Relaxed structures: LiAg2Sb

In LiAg2Sb, every Sb atom was replaced by P, As or Bi. Each began in the structure of LiAg2Sb, and the atoms and the lattice relaxed within its symmetry.

LiAg2Sb (Fm-3m), unstable to distortion according to a learned potential, relaxed in PBEsol (GPAW):
{"group": "Fm-3m", "cell": {"a": 6.638}, "sites": [["Ag", "8c", 0.25, 0.25, 0.25], ["Li", "4b", 0, 0, 0.5], ["Sb", "4a", 0, 0, 0]]}

LiAg2Bi (Fm-3m), held on the lattice of LiAg2Sb, relaxed in PBEsol (GPAW):
{"group": "Fm-3m", "cell": {"a": 6.638}, "sites": [["Ag", "8c", 0.25, 0.25, 0.25], ["Bi", "4a", 0, 0, 0], ["Li", "4b", 0, 0, 0.5]]}
